Relaxed structures: NbFeSb

One point defect at a time was put into NbFeSb: Fe vacancy; Nb vacancy; Sb-on-Nb antisite. The perfect cell has 24 atoms. Its lattice was held, and the atoms relaxed.

A neutral Fe vacancy in NbFeSb (F-43m), 24-atom cell, spin-polarized, relaxed in r2SCAN (VASP):
{"group": "F-43m", "cell": {"a": 11.846}, "sites": [["Fe", "4c", 0.25, 0.25, 0.25], ["Fe", "24f", 0, 0, 0.2506], ["Nb", "16e", 0.1258, 0.1258, 0.1258], ["Nb", "16e", 0.1303, 0.1303, 0.6303], ["Sb", "16e", 0.1235, 0.1235, 0.3765], ["Sb", "16e", 0.1248, 0.1248, 0.8752]]}

A neutral Nb vacancy in NbFeSb (F-43m), 24-atom cell, spin-polarized, relaxed in r2SCAN (VASP):
{"group": "F-43m", "cell": {"a": 11.846}, "sites": [["Fe", "16e", 0.124, 0.124, 0.124], ["Fe", "16e", 0.1256, 0.1256, 0.6256], ["Nb", "4b", 0, 0, 0.5], ["Nb", "24g", 0.0016, 0.25, 0.75], ["Sb", "4c", 0.25, 0.25, 0.25], ["Sb", "4d", 0.25, 0.25, 0.75], ["Sb", "24f", 0, 0, 0.2498]]}

A neutral Nb vacancy in NbFeSb (F-43m), 24-atom cell, spin-polarized, relaxed in PBE (VASP) (doubtful):
{"group": "F-43m", "cell": {"a": 11.907}, "sites": [["Fe", "16e", 0.1256, 0.1256, 0.6256], ["Fe", "16e", 0.1264, 0.1264, 0.1264], ["Nb", "4b", 0, 0, 0.5], ["Nb", "24g", 0.0014, 0.25, 0.75], ["Sb", "4c", 0.25, 0.25, 0.25], ["Sb", "4d", 0.25, 0.25, 0.75], ["Sb", "24f", 0, 0, 0.2492]]}

A neutral Sb-on-Nb antisite in NbFeSb (F-43m), 24-atom cell, relaxed in r2SCAN (VASP):
{"group": "F-43m", "cell": {"a": 11.846}, "sites": [["Fe", "16e", 0.1254, 0.1254, 0.6254], ["Fe", "16e", 0.126, 0.126, 0.126], ["Nb", "4b", 0, 0, 0.5], ["Nb", "24g", 0.0002, 0.25, 0.75], ["Sb", "4a", 0, 0, 0], ["Sb", "4c", 0.25, 0.25, 0.25], ["Sb", "4d", 0.25, 0.25, 0.75], ["Sb", "24f", 0, 0, 0.2538]]}

A neutral Sb-on-Nb antisite in NbFeSb (F-43m), 24-atom cell, relaxed in PBE (VASP):
{"group": "F-43m", "cell": {"a": 11.907}, "sites": [["Fe", "16e", 0.1255, 0.1255, 0.6255], ["Fe", "16e", 0.1262, 0.1262, 0.1262], ["Nb", "4b", 0, 0, 0.5], ["Nb", "24g", 0, 0.25, 0.75], ["Sb", "4a", 0, 0, 0], ["Sb", "4c", 0.25, 0.25, 0.25], ["Sb", "4d", 0.25, 0.25, 0.75], ["Sb", "24f", 0, 0, 0.2541]]}

A neutral Sb-on-Nb antisite in NbFeSb (F-43m), 24-atom cell, relaxed in MS2 (VASP):
{"group": "F-43m", "cell": {"a": 11.801}, "sites": [["Fe", "16e", 0.1256, 0.1256, 0.6256], ["Fe", "16e", 0.1256, 0.1256, 0.1256], ["Nb", "4b", 0, 0, 0.5], ["Nb", "24g", 0.0008, 0.25, 0.75], ["Sb", "4a", 0, 0, 0], ["Sb", "4c", 0.25, 0.25, 0.25], ["Sb", "4d", 0.25, 0.25, 0.75], ["Sb", "24f", 0, 0, 0.2535]]}
